Monoclinic Mn2Ni2Al7 from first principles

This crystal was modelled from Mn2Co2Al7 (C2/m) by replacing Co by Ni.

How was it computed?
r2SCAN: meta-GGA DFT (VASP), gave the structure
PBEsol: plane-wave DFT (VASP), relaxed for itself
PET-OMat-S: machine-learned potential, relaxed for itself
BEEF-vdW: plane-wave DFT (VASP), relaxed for itself

Computing times, on virtual CPUs of a shared Intel Xeon server
Method | k-points | One run
r2SCAN (VASP) | 7×7×5 | not given
r2SCAN (GPAW) | 7×7×5 | 6.3 min on 8 CPUs
PBEsol (VASP) | 7×7×5 | not given
BEEF-vdW (VASP) | 7×7×5 | not given
PET-OMat-S | n/a | under 1 s on 1 CPU
PBEsol+DMFT (w2dynamics) | 8×8×6 | not given
One run is the wall time to compute the 11-atom cell from scratch, at fixed geometry with those k-points, plus any analysis of its bands, orbitals and charges, which differs between methods. DMFT's k-points and times are for primitive cells, which can have fewer atoms, and one run covers its bands and all the iterations of its loop.

The properties listed below are for a state with no moment on Mn or Ni. The formation energy's elemental references include antiferromagnetic fcc Mn. BEEF-vdW is a GGA with nonlocal correlation for dispersion forces, fitted with surface chemistry in mind. The density of states is a broadened average over interpolated bands, and can be 20% or more from the value at the Fermi level itself.

Where are the atoms?
The crystal is monoclinic, C2/m (No. 12), with a = 5.959 Å, b = 7.852 Å, c = 6.381 Å, β = 101.9°. Its sites are Al 2c (0, 0, 1/2), 4i (0.791, 0, 0.049), 8j (0.291, 0.213, 0.306); Mn 4i (0.605, 0, 0.374); Ni 4g (0, 0.277, 0).

What does the calculation predict?
Property | r2SCAN | PBEsol | PET-OMat-S | BEEF-vdW
Formation energy (eV/atom) | −0.321 | −0.392 | −0.393 | −0.381
Volume per atom (Å³) | 13.27 | 13.29 | 13.65 | 13.66
Bulk modulus (GPa) | n/a | n/a | 132 | n/a
Density of states within 0.4 eV of E_F (states/eV per atom) | 0.38 | 0.46 | n/a | 0.49

It has no band gap in r2SCAN, and the states at the Fermi level are mainly Mn d and Ni d. Dynamical mean-field theory (PBEsol+DMFT in w2dynamics; U = 6 eV and J = 0.76 eV on Mn d; U = 8.5 eV and J = 0.93 eV on Ni d) describes the paramagnet at 600 K. Such results depend on U and J. The paramagnet is a Fermi liquid. It has a mass enhancement of 1.4 and no large unscreened d moment.

What is known of its stability?
At 0 K, PET-OMat-S finds no imaginary vibration in a supercell of 44 atoms.